Ta2Ni5 (Ibam)

The starting structure is a calculated one from the Alexandria database (agm005531352).

Method
Our DFT code relaxed the cell in r2SCAN, with our DFT code's soft PAW datasets, plane waves to 500 eV, Gaussian smearing of 0.1 eV. That geometry also served for the hybrid HSE06 (our DFT code). A copy was also relaxed with PBEsol (our DFT code) and the machine-learned potential PET-OMat-S.

Computing times, on virtual CPUs of a shared AMD EPYC server
Method | k-points | One run
r2SCAN (our DFT code) | 8×8×8 | 1.9 min on 2 CPUs
r2SCAN (VASP) | 8×8×8 | not given
PBEsol (our DFT code) | 8×8×8 | 1.9 min on 2 CPUs
MS0 (VASP) | 8×8×8 | not given
r2SCAN (our DFT code, second run) | 8×8×8 | 1.9 min on 4 CPUs
HSE06 (our DFT code) | 8×8×8 | 93 s on 16 CPUs
PET-OMat-S | n/a | under 1 s on 1 CPU
One run is the wall time to compute the 14-atom cell from scratch, at fixed geometry with those k-points, plus any analysis of its bands, orbitals and charges, which differs between methods.

The properties listed below are for a state with no moment on Ni. HSE06 tends to make a metal's bands too wide and its moments too large, so a GGA is often nearer to measurement. The density of states is a broadened average over interpolated bands, and can be 20% or more from the value at the Fermi level itself.

Structure
The crystal is orthorhombic (Ibam). Its primitive cell in fractional coordinates:
a, b, c = 6.803, 6.803, 6.803 Å; α, β, γ = 124.3°, 73.03°, 136.74°
Ni 0.75 0.75 0
Ni 0.25 0.25 0
Ni 0.9722 0.75 0.2222
Ni 0.0278 0.25 0.7778
Ni 0.5278 0.75 0.7778
Ni 0.4722 0.25 0.2222
Ni 0.1296 0.7223 0.8519
Ni 0.8704 0.2777 0.1481
Ni 0.3704 0.2223 0.5928
Ni 0.6296 0.7777 0.4072
Ta 0.8988 0.6823 0.5811
Ta 0.1012 0.3177 0.4189
Ta 0.6012 0.1823 0.7835
Ta 0.3988 0.8177 0.2165

Properties
Method | Formation energy (eV/atom) | Volume per atom (Å³) | Density of states within 0.4 eV of E_F (states/eV per atom) | Highest phonon at Γ (cm⁻¹)
r2SCAN | −0.247 | 12.45 | 0.81 | n/a
HSE06 | n/a | n/a | 0.57 | n/a
PBEsol | −0.292 | 12.33 | 0.84 | 302
PET-OMat-S | −0.286 | 12.75 | n/a | 290

It has no band gap in r2SCAN, and the states at the Fermi level are mainly Ni d and Ta d. It has none in HSE06 either.

Stability
At 0 K, PBEsol finds a vibration that is very soft or unstable.